Relaxed structures: LuFCl2

Hydrostatic pressure was applied to LuFCl2. The atoms and the lattice relaxed at each pressure.

LuFCl2 (C2/c), relaxed in r2SCAN (our DFT code):
{"group": "C2/c", "cell": {"a": 8.72, "b": 5.691, "c": 6.669, "beta": 109.53}, "sites": [["Cl", "8f", 0.1885, 0.4727, 0.6058], ["F", "4a", 0, 0, 0], ["Lu", "4e", 0, 0.2319, 0.25]]}

LuFCl2 (C2/c), relaxed in MS0 (VASP):
{"group": "C2/c", "cell": {"a": 8.677, "b": 5.692, "c": 6.67, "beta": 109.52}, "sites": [["Cl", "8f", 0.1877, 0.4708, 0.6057], ["F", "4a", 0, 0, 0], ["Lu", "4e", 0, 0.2316, 0.25]]}

LuFCl2 (C2/c), relaxed in BLYP+D3 (SIESTA):
{"group": "C2/c", "cell": {"a": 8.903, "b": 5.633, "c": 6.808, "beta": 110.79}, "sites": [["Cl", "8f", 0.191, 0.4886, 0.5955], ["F", "4a", 0, 0, 0], ["Lu", "4e", 0, 0.2349, 0.25]]}

LuFCl2 (C2/c), at 4 GPa, relaxed in r2SCAN (our DFT code):
{"group": "C2/c", "cell": {"a": 8.646, "b": 5.513, "c": 6.628, "beta": 110.78}, "sites": [["Cl", "8f", 0.1921, 0.485, 0.5997], ["F", "4a", 0, 0, 0], ["Lu", "4e", 0, 0.2362, 0.25]]}

LuFCl2 (C2/c), at 4 GPa, relaxed in PBEsol (our DFT code):
{"group": "C2/c", "cell": {"a": 8.574, "b": 5.47, "c": 6.58, "beta": 110.86}, "sites": [["Cl", "8f", 0.1925, 0.4847, 0.5997], ["F", "4a", 0, 0, 0], ["Lu", "4e", 0, 0.2384, 0.25]]}

LuFCl2 (C2/c), at 4 GPa, relaxed in MS0 (VASP):
{"group": "C2/c", "cell": {"a": 8.608, "b": 5.529, "c": 6.628, "beta": 110.55}, "sites": [["Cl", "8f", 0.191, 0.4817, 0.6006], ["F", "4a", 0, 0, 0], ["Lu", "4e", 0, 0.2357, 0.25]]}

LuFCl2 (C2/c), at 4 GPa, relaxed in BLYP+D3 (SIESTA):
{"group": "C2/c", "cell": {"a": 8.764, "b": 5.485, "c": 6.754, "beta": 111.41}, "sites": [["Cl", "8f", 0.1933, 0.4945, 0.5942], ["F", "4a", 0, 0, 0], ["Lu", "4e", 0, 0.2385, 0.25]]}

LuFCl2 (C2/c), at 8 GPa, relaxed in r2SCAN (our DFT code):
{"group": "C2/c", "cell": {"a": 8.563, "b": 5.388, "c": 6.584, "beta": 111.52}, "sites": [["Cl", "8f", 0.1944, 0.492, 0.5973], ["F", "4a", 0, 0, 0], ["Lu", "4e", 0, 0.2398, 0.25]]}

LuFCl2 (C2/c), at 8 GPa, relaxed in PBEsol (our DFT code):
{"group": "C2/c", "cell": {"a": 8.494, "b": 5.338, "c": 6.54, "beta": 111.66}, "sites": [["Cl", "8f", 0.1952, 0.4927, 0.5971], ["F", "4a", 0, 0, 0], ["Lu", "4e", 0, 0.2423, 0.25]]}

LuFCl2 (C2/c), at 8 GPa, relaxed in MS0 (VASP):
{"group": "C2/c", "cell": {"a": 8.546, "b": 5.394, "c": 6.587, "beta": 111.34}, "sites": [["Cl", "8f", 0.1937, 0.4897, 0.5978], ["F", "4a", 0, 0, 0], ["Lu", "4e", 0, 0.2404, 0.25]]}

LuFCl2 (C2/c), at 8 GPa, relaxed in BLYP+D3 (SIESTA):
{"group": "C2/c", "cell": {"a": 8.653, "b": 5.369, "c": 6.709, "beta": 111.92}, "sites": [["Cl", "8f", 0.1953, 0.4987, 0.5938], ["F", "4a", 0, 0, 0], ["Lu", "4e", 0, 0.2418, 0.25]]}

LuFCl2 (C2/c), at 12 GPa, relaxed in r2SCAN (our DFT code):
{"group": "C2/c", "cell": {"a": 8.485, "b": 5.289, "c": 6.542, "beta": 112.05}, "sites": [["Cl", "8f", 0.1962, 0.4967, 0.5963], ["F", "4a", 0, 0, 0], ["Lu", "4e", 0, 0.243, 0.25]]}

LuFCl2 (C2/c), at 12 GPa, relaxed in PBEsol (our DFT code):
{"group": "C2/c", "cell": {"a": 8.418, "b": 5.236, "c": 6.499, "beta": 112.2}, "sites": [["Cl", "8f", 0.1972, 0.4979, 0.5962], ["F", "4a", 0, 0, 0], ["Lu", "4e", 0, 0.2458, 0.25]]}

LuFCl2 (C2/c), at 12 GPa, relaxed in MS0 (VASP):
{"group": "C2/c", "cell": {"a": 8.473, "b": 5.295, "c": 6.551, "beta": 111.95}, "sites": [["Cl", "8f", 0.1958, 0.4951, 0.5965], ["F", "4a", 0, 0, 0], ["Lu", "4e", 0, 0.2442, 0.25]]}

LuFCl2 (C2/c), at 12 GPa, relaxed in BLYP+D3 (SIESTA):
{"group": "C2/c", "cell": {"a": 8.562, "b": 5.271, "c": 6.668, "beta": 112.35}, "sites": [["Cl", "8f", 0.1969, 0.4979, 0.0937], ["F", "4a", 0, 0, 0], ["Lu", "4e", 0, 0.2451, 0.25]]}

LuFCl2 (C2/c), at 16 GPa, relaxed in r2SCAN (our DFT code):
{"group": "C2/c", "cell": {"a": 8.414, "b": 5.207, "c": 6.504, "beta": 112.45}, "sites": [["Cl", "8f", 0.1978, 0.4998, 0.096], ["F", "4a", 0, 0, 0], ["Lu", "4e", 0, 0.246, 0.25]]}

LuFCl2 (C2/c), at 16 GPa, relaxed in PBEsol (our DFT code):
{"group": "C2/c", "cell": {"a": 8.349, "b": 5.151, "c": 6.461, "beta": 112.62}, "sites": [["Cl", "8f", 0.1989, 0.4984, 0.096], ["F", "4a", 0, 0, 0], ["Lu", "4e", 0, 0.249, 0.25]]}

LuFCl2 (C2/c), at 16 GPa, relaxed in MS0 (VASP):
{"group": "C2/c", "cell": {"a": 8.396, "b": 5.238, "c": 6.506, "beta": 112.36}, "sites": [["Cl", "8f", 0.197, 0.4985, 0.5959], ["F", "4a", 0, 0, 0], ["Lu", "4e", 0, 0.2448, 0.25]]}

LuFCl2 (C2/c), at 16 GPa, relaxed in BLYP+D3 (SIESTA):
{"group": "C2/c", "cell": {"a": 8.482, "b": 5.191, "c": 6.629, "beta": 112.71}, "sites": [["Cl", "8f", 0.1984, 0.4954, 0.0939], ["F", "4a", 0, 0, 0], ["Lu", "4e", 0, 0.2481, 0.25]]}
